Computed properties of V3Fe4 (I4/mmm)

V3Fe4 was modelled from Mn3Fe4 (I4/mmm) by replacing Mn by V.

The geometry is from PBEsol (VASP, 500 eV cutoff) under symmetry constraints. Values from the machine-learned potential MACE-MPA-0 follow a separate relaxation.

Computing times, on virtual CPUs of a shared Intel Xeon server
Method | k-points | One run
PBEsol (VASP) | 13×13×13 | not given
MACE-MPA-0 | n/a | under 1 s on 1 CPU
PBEsol+DMFT (w2dynamics) | 12×12×12 | 14 min on 16 CPUs
One run is the wall time to compute the 7-atom cell from scratch, at fixed geometry with those k-points, plus any analysis of its bands, orbitals and charges, which differs between methods. DMFT's k-points and times are for primitive cells, which can have fewer atoms, and one run covers its bands and all the iterations of its loop.

Bulk V3Fe4 was computed with parallel spins. At its relaxed geometry under PBEsol, one antiparallel start ends about 205 meV per magnetic atom higher, and no other order was tried.

The crystal is tetragonal (I4/mmm). Its primitive cell in POSCAR format:
V3Fe4
1.0
0 -2.8746 0
-2.8746 0 0
1.4373 -1.4373 -9.8054
V Fe
3 4
Direct
0 0 0
0.2899 0.7101 0.4203
0.7101 0.2899 0.5797
0.1416 0.8584 0.7168
0.8584 0.1416 0.2832
0.4302 0.5698 0.1395
0.5698 0.4302 0.8605

Property | Method and value
Formation energy (eV/atom) | MACE-MPA-0 gives −0.102
Volume per atom (Å³) | MACE-MPA-0 gives 12.20
Bulk modulus (GPa) | MACE-MPA-0 gives 173

Dynamical mean-field theory (PBEsol+DMFT in w2dynamics; U = 6.6 eV and J = 0.82 eV on Fe d; U = 4.9 eV and J = 0.64 eV on V d) describes the paramagnet at 600 K. Such results depend on U and J. The paramagnet is a metal whose quasiparticles are damped, so its mass enhancement is rough. It has a mass enhancement of 2.6 and unscreened d moments of up to 1.2 μB.

At 0 K, MACE-MPA-0 finds no imaginary vibration in a supercell of 28 atoms.